Relaxed structures: Pd3PtNi6

The Pt and Pd atoms of Pd3PtNi6 were arranged in different patterns on the sites that they share. All patterns used one cell of 20 atoms with 8 of these sites, and the atoms and the lattice relaxed.

Pd3PtNi6 (Pm), Pm order with 54% unlike pairs, spin-polarized, relaxed in r2SCAN:
{"group": "Pm", "cell": {"a": 6.34, "b": 2.66, "c": 7.694, "beta": 103.53}, "sites": [["Ni", "1a", 0.722, 0, 0.1073], ["Ni", "1a", 0.9076, 0, 0.7226], ["Ni", "1b", 0.4467, 0.5, 0.2161], ["Ni", "1b", 0.627, 0.5, 0.8182], ["Ni", "1b", 0.8235, 0.5, 0.4011], ["Ni", "1b", 0.997, 0.5, 0.9968], ["Pd", "1a", 0.118, 0, 0.2874], ["Pd", "1a", 0.324, 0, 0.9302], ["Pd", "1a", 0.5357, 0, 0.5107], ["Pt", "1b", 0.2025, 0.5, 0.6133]]}

Pd3PtNi6 (Pm), Pm order with 54% unlike pairs, spin-polarized, relaxed in PBEsol:
{"group": "Pm", "cell": {"a": 6.316, "b": 2.635, "c": 7.579, "beta": 103.38}, "sites": [["Ni", "1a", 0.452, 0, 0.2178], ["Ni", "1a", 0.6228, 0, 0.8209], ["Ni", "1a", 0.8258, 0, 0.4021], ["Ni", "1a", 0.9904, 0, 0.9941], ["Ni", "1b", 0.7228, 0.5, 0.1093], ["Ni", "1b", 0.9086, 0.5, 0.7154], ["Pd", "1b", 0.1242, 0.5, 0.2859], ["Pd", "1b", 0.3167, 0.5, 0.9311], ["Pd", "1b", 0.5354, 0.5, 0.5146], ["Pt", "1a", 0.2054, 0, 0.6125]]}

Pd3PtNi6 (Cm), Cm order with 41% unlike pairs, spin-polarized, relaxed in PBEsol:
{"group": "Cm", "cell": {"a": 15.187, "b": 5.27, "c": 6.308, "beta": 103.57}, "sites": [["Ni", "2a", 0.1085, 0.5, 0.9085], ["Ni", "2a", 0.1086, 0, 0.9095], ["Ni", "2a", 0.3042, 0.5, 0.7242], ["Ni", "2a", 0.3043, 0, 0.7208], ["Ni", "4b", 0.16, 0.2473, 0.6221], ["Ni", "4b", 0.2469, 0.2499, 0.9931], ["Ni", "4b", 0.359, 0.2501, 0.4489], ["Ni", "4b", 0.4514, 0.2499, 0.8256], ["Pd", "2a", 0.0074, 0.5, 0.5356], ["Pd", "2a", 0.2146, 0.5, 0.3183], ["Pd", "2a", 0.3935, 0.5, 0.1224], ["Pd", "2a", 0.3936, 0, 0.1197], ["Pd", "4b", 0.056, 0.2497, 0.2071], ["Pt", "2a", 0.0065, 0, 0.5385], ["Pt", "2a", 0.2157, 0, 0.3172]]}

Pd3PtNi6 (Cm), Cm order with 36% unlike pairs, spin-polarized, relaxed in r2SCAN:
{"group": "Cm", "cell": {"a": 15.341, "b": 5.327, "c": 6.344, "beta": 103.46}, "sites": [["Ni", "2a", 0.1962, 0, 0.2798], ["Ni", "2a", 0.1967, 0.5, 0.277], ["Ni", "2a", 0.3887, 0, 0.0933], ["Ni", "2a", 0.3889, 0.5, 0.0925], ["Ni", "4b", 0.049, 0.25, 0.1759], ["Ni", "4b", 0.1415, 0.2519, 0.5552], ["Ni", "4b", 0.252, 0.2507, 0.0019], ["Ni", "4b", 0.3408, 0.2488, 0.3733], ["Pd", "2a", 0.1065, 0, 0.8842], ["Pd", "2a", 0.2849, 0, 0.6768], ["Pd", "2a", 0.2859, 0.5, 0.6748], ["Pd", "2a", 0.4943, 0.5, 0.4634], ["Pd", "4b", 0.4434, 0.2496, 0.7959], ["Pt", "2a", 0.1066, 0.5, 0.8843], ["Pt", "2a", 0.4942, 0, 0.4613]]}

Pd3PtNi6 (Cm), Cm order with 36% unlike pairs, spin-polarized, relaxed in PBEsol:
{"group": "Cm", "cell": {"a": 15.173, "b": 5.27, "c": 6.309, "beta": 103.44}, "sites": [["Ni", "2a", 0.1958, 0, 0.2798], ["Ni", "2a", 0.1961, 0.5, 0.2767], ["Ni", "2a", 0.3911, 0, 0.0922], ["Ni", "2a", 0.3914, 0.5, 0.0901], ["Ni", "4b", 0.0488, 0.2512, 0.1743], ["Ni", "4b", 0.1408, 0.2521, 0.5515], ["Ni", "4b", 0.2528, 0.2512, 0.0066], ["Ni", "4b", 0.3401, 0.248, 0.3767], ["Pd", "2a", 0.1068, 0, 0.8791], ["Pd", "2a", 0.2846, 0, 0.6831], ["Pd", "2a", 0.2858, 0.5, 0.6804], ["Pd", "2a", 0.4925, 0.5, 0.463], ["Pd", "4b", 0.4437, 0.2497, 0.7934], ["Pt", "2a", 0.1068, 0.5, 0.8793], ["Pt", "2a", 0.4928, 0, 0.4629]]}

Pd3PtNi6 (Pm), Pm order with 18% unlike pairs, spin-polarized, relaxed in r2SCAN:
{"group": "Pm", "cell": {"a": 6.335, "b": 2.66, "c": 7.709, "beta": 103.84}, "sites": [["Ni", "1a", 0.0006, 0, 0.997], ["Ni", "1a", 0.4428, 0, 0.2153], ["Ni", "1a", 0.6266, 0, 0.8191], ["Ni", "1a", 0.8225, 0, 0.4014], ["Ni", "1b", 0.7229, 0.5, 0.1077], ["Ni", "1b", 0.9071, 0.5, 0.7232], ["Pd", "1a", 0.2036, 0, 0.6118], ["Pd", "1b", 0.116, 0.5, 0.2896], ["Pd", "1b", 0.5368, 0.5, 0.5103], ["Pt", "1b", 0.3252, 0.5, 0.9284]]}

Pd3PtNi6 (Pm), Pm order with 18% unlike pairs, spin-polarized, relaxed in PBEsol:
{"group": "Pm", "cell": {"a": 6.297, "b": 2.634, "c": 7.618, "beta": 103.84}, "sites": [["Ni", "1a", 0.446, 0, 0.2166], ["Ni", "1a", 0.6233, 0, 0.8206], ["Ni", "1a", 0.8246, 0, 0.4024], ["Ni", "1a", 0.9956, 0, 0.9949], ["Ni", "1b", 0.7227, 0.5, 0.1094], ["Ni", "1b", 0.9088, 0.5, 0.7173], ["Pd", "1a", 0.2069, 0, 0.6115], ["Pd", "1b", 0.1205, 0.5, 0.289], ["Pd", "1b", 0.5365, 0.5, 0.5131], ["Pt", "1b", 0.3193, 0.5, 0.9288]]}
